Relaxed structures: TaWO4

Films of TaWO4 with (010) faces were cut to different thicknesses. Each has the bulk's composition, and bare surfaces. Indices refer to the conventional cell of the ordered crystal (Cmmm). On the tetragonal axes of the simpler crystal in which W and Ta aren't told apart, (010) is of the type {110}. The in-plane lattice was held at the bulk's, and all atoms relaxed.

The (010) surface of TaWO4 (Cmmm), 3.5 Å film, relaxed in r2SCAN (VASP):
6
Lattice="7.0254 0 0 0 2.7676 0 0 0 16.018" pbc="T T F"
O 3.513 1.384 6.691
O 1.489 0 8.009
W 3.513 0 8.009
O 5.537 0 8.009
Ta 0 1.384 8.009
O 3.513 1.384 9.327

The (010) surface of TaWO4 (Cmmm), 3.5 Å film, relaxed in PBEsol (Quantum ESPRESSO):
6
Lattice="7.0022 0 0 0 2.7565 0 0 0 16.018" pbc="T T F"
O 3.501 1.378 6.676
O 1.49 0 8.009
W 3.501 0 8.009
O 5.512 0 8.009
Ta 0 1.378 8.009
O 3.501 1.378 9.342

The (010) surface of TaWO4 (Cmmm), 7.0 Å film, relaxed in r2SCAN (VASP):
12
Lattice="7.0254 0 0 0 2.7676 0 0 0 19.5409" pbc="T T F"
O 3.513 1.384 6.272
W 3.513 0 7.644
O 1.47 0 7.906
O 5.555 0 7.906
Ta 0 1.384 8.376
O 3.513 1.384 9.298
O 0 1.384 10.243
Ta 3.513 1.384 11.165
O 2.043 0 11.635
O 4.983 0 11.635
W 0 0 11.897
O 0 1.384 13.269

The (010) surface of TaWO4 (Cmmm), 7.0 Å film, relaxed in PBEsol (Quantum ESPRESSO):
12
Lattice="7.0022 0 0 0 2.7565 0 0 0 19.5409" pbc="T T F"
O 3.501 1.378 6.289
W 3.501 0 7.66
O 1.467 0 7.916
O 5.536 0 7.916
Ta 0 1.378 8.374
O 3.501 1.378 9.293
O 0 1.378 10.248
Ta 3.501 1.378 11.167
O 2.034 0 11.625
O 4.968 0 11.625
W 0 0 11.881
O 0 1.378 13.252

The (010) surface of TaWO4 (Cmmm), 10.6 Å film, relaxed in r2SCAN (VASP):
18
Lattice="7.0254 0 0 0 2.7676 0 0 0 23.0639" pbc="T T F"
O 3.513 1.384 6.536
O 1.503 0 7.896
W 3.513 0 7.906
O 5.522 0 7.896
Ta 0 1.384 8.132
O 3.513 1.384 9.464
O 0 1.384 10.004
W 0 0 11.532
O 1.979 0 11.532
O 5.046 0 11.532
Ta 3.513 1.384 11.532
O 0 1.384 13.06
O 3.513 1.384 13.6
Ta 0 1.384 14.932
O 1.503 0 15.168
W 3.513 0 15.158
O 5.522 0 15.168
O 3.513 1.384 16.528

The (010) surface of TaWO4 (Cmmm), 14.1 Å film, relaxed in r2SCAN (VASP):
24
Lattice="7.0254 0 0 0 2.7676 0 0 0 26.5869" pbc="T T F"
O 3.513 1.384 6.386
W 3.513 0 7.75
O 1.475 0 7.866
O 5.55 0 7.866
Ta 0 1.384 8.258
O 3.513 1.384 9.319
O 0 1.384 10.11
Ta 3.513 1.384 11.318
O 1.971 0 11.444
O 5.055 0 11.444
W 0 0 11.724
O 0 1.384 13.207
O 3.513 1.384 13.38
W 3.513 0 14.863
O 1.542 0 15.143
O 5.484 0 15.143
Ta 0 1.384 15.269
O 3.513 1.384 16.477
O 0 1.384 17.268
Ta 3.513 1.384 18.329
O 2.037 0 18.721
O 4.988 0 18.721
W 0 0 18.836
O 0 1.384 20.2

The (010) surface of TaWO4 (Cmmm), 14.1 Å film, relaxed in PBEsol (Quantum ESPRESSO):
24
Lattice="7.0022 0 0 0 2.7565 0 0 0 26.5869" pbc="T T F"
O 3.501 1.378 6.398
W 3.501 0 7.765
O 1.473 0 7.887
O 5.529 0 7.887
Ta 0 1.378 8.271
O 3.501 1.378 9.328
O 0 1.378 10.128
Ta 3.501 1.378 11.325
O 1.965 0 11.46
O 5.037 0 11.46
W 0 0 11.727
O 0 1.378 13.197
O 3.501 1.378 13.39
W 3.501 0 14.86
O 1.536 0 15.126
O 5.466 0 15.126
Ta 0 1.378 15.262
O 3.501 1.378 16.459
O 0 1.378 17.259
Ta 3.501 1.378 18.316
O 2.028 0 18.7
O 4.974 0 18.7
W 0 0 18.822
O 0 1.378 20.189
